Relaxed structures: ZnCO3

In ZnCO3, every Zn atom was replaced by Mg, Ca or Cd. Each began in the structure of ZnCO3, and the atoms and the lattice relaxed within its symmetry.

ZnCO3 (R-3c), relaxed in WC (GPAW):
{"group": "R-3c", "cell": {"a": 4.653, "c": 14.861}, "sites": [["C", "6a", 0, 0, 0.25], ["O", "18e", 0, 0.2772, 0.75], ["Zn", "6b", 0, 0, 0]]}

ZnCO3 (R-3c), relaxed in optB88-vdW (SIESTA):
{"group": "R-3c", "cell": {"a": 4.717, "c": 14.921}, "sites": [["C", "6a", 0, 0, 0.25], ["O", "18e", 0, 0.2778, 0.75], ["Zn", "6b", 0, 0, 0]]}

MgCO3 (R-3c), relaxed in WC (GPAW):
{"group": "R-3c", "cell": {"a": 4.651, "c": 14.921}, "sites": [["C", "6a", 0, 0, 0.25], ["Mg", "6b", 0, 0, 0], ["O", "18e", 0, 0.2772, 0.75]]}

CaCO3 (R-3c), relaxed in WC (GPAW):
{"group": "R-3c", "cell": {"a": 4.998, "c": 16.898}, "sites": [["C", "6a", 0, 0, 0.25], ["Ca", "6b", 0, 0, 0], ["O", "18e", 0, 0.2583, 0.75]]}

CaCO3 (R-3c), relaxed in optB88-vdW (SIESTA):
{"group": "R-3c", "cell": {"a": 5.024, "c": 16.961}, "sites": [["C", "6a", 0, 0, 0.25], ["Ca", "6b", 0, 0, 0], ["O", "18e", 0, 0.2612, 0.25]]}

CdCO3 (R-3c), relaxed in WC (GPAW):
{"group": "R-3c", "cell": {"a": 4.939, "c": 16.16}, "sites": [["C", "6a", 0, 0, 0.25], ["Cd", "6b", 0, 0, 0], ["O", "18e", 0, 0.2613, 0.25]]}

CdCO3 (R-3c), held on the lattice of ZnCO3, relaxed in PBE (VASP):
{"group": "R-3c", "cell": {"a": 4.72, "c": 15.26}, "sites": [["C", "6a", 0, 0, 0.25], ["Cd", "6b", 0, 0, 0], ["O", "18e", 0, 0.2699, 0.25]]}

CdCO3 (R-3c), held on the lattice of ZnCO3, relaxed in WC (GPAW):
{"group": "R-3c", "cell": {"a": 4.653, "c": 14.861}, "sites": [["C", "6a", 0, 0, 0.25], ["Cd", "6b", 0, 0, 0], ["O", "18e", 0, 0.2717, 0.25]]}

CdCO3 (R-3c), held on the lattice of ZnCO3, relaxed in optB88-vdW (SIESTA):
{"group": "R-3c", "cell": {"a": 4.717, "c": 14.923}, "sites": [["C", "6a", 0, 0, 0.25], ["Cd", "6b", 0, 0, 0], ["O", "18e", 0, 0.2719, 0.75]]}
